Relaxed structures: TaMo3S5Se3

The amount of Cl in TaMo3S5Se3 was varied, by putting it in place of one S atom (site 3 of 5) in cells of 24 and 12 atoms. In each cell the atoms and the lattice relaxed.

Cl substituting for S (site 3 of 5) in TaMo3S5Se3 (Pm), 10% Cl, relaxed in PBE+D3(BJ) (GPAW):
24
Lattice="-5.5953 3.2298 -0.0223 5.5953 3.2298 0.0223 -0.0556 -3.2298 -12.3057" pbc="T T T"
Cl 1.823 -1.615 -10.854
Se -1.007 -0.008 -10.934
Se 4.589 0.008 -10.911
S 1.827 1.615 -10.812
Ta 0.888 0.032 -9.217
Mo -1.932 1.615 -9.24
Mo 3.633 1.615 -9.208
Ta 0.888 3.198 -9.217
S -3.784 1.615 -7.704
S 1.8 1.615 -7.625
Se -1.026 0.006 -7.528
Se -1.026 3.224 -7.528
Se 0.953 -0.001 -4.741
Se 0.953 3.231 -4.741
S -1.853 1.615 -4.587
S 3.744 1.615 -4.565
Mo -3.704 1.615 -3.054
Mo -0.939 0.001 -3.047
Mo 1.89 1.615 -3.034
Mo -0.939 3.229 -3.047
S -1.861 1.615 -1.502
S -4.661 3.229 -1.544
S 0.934 3.231 -1.521
S -1.859 4.845 -1.506

Cl substituting for S (site 3 of 5) in TaMo3S5Se3 (Pm), 20% Cl, relaxed in PBE+D3(BJ) (GPAW):
12
Lattice="0 -3.2203 0 -5.5764 0 -0.0172 -0.0434 0 -12.414" pbc="T T T"
Cl -3.753 -1.61 -10.962
Se -0.992 0 -11.029
Mo -1.923 -1.61 -9.321
Ta -4.706 0 -9.302
S -3.771 -1.61 -7.741
Se -1.019 0 -7.595
Se -4.623 0 -4.79
S -1.838 -1.61 -4.615
Mo -3.685 -1.61 -3.078
Mo -0.928 0 -3.069
S -4.636 0 -1.561
S -1.845 -1.61 -1.523
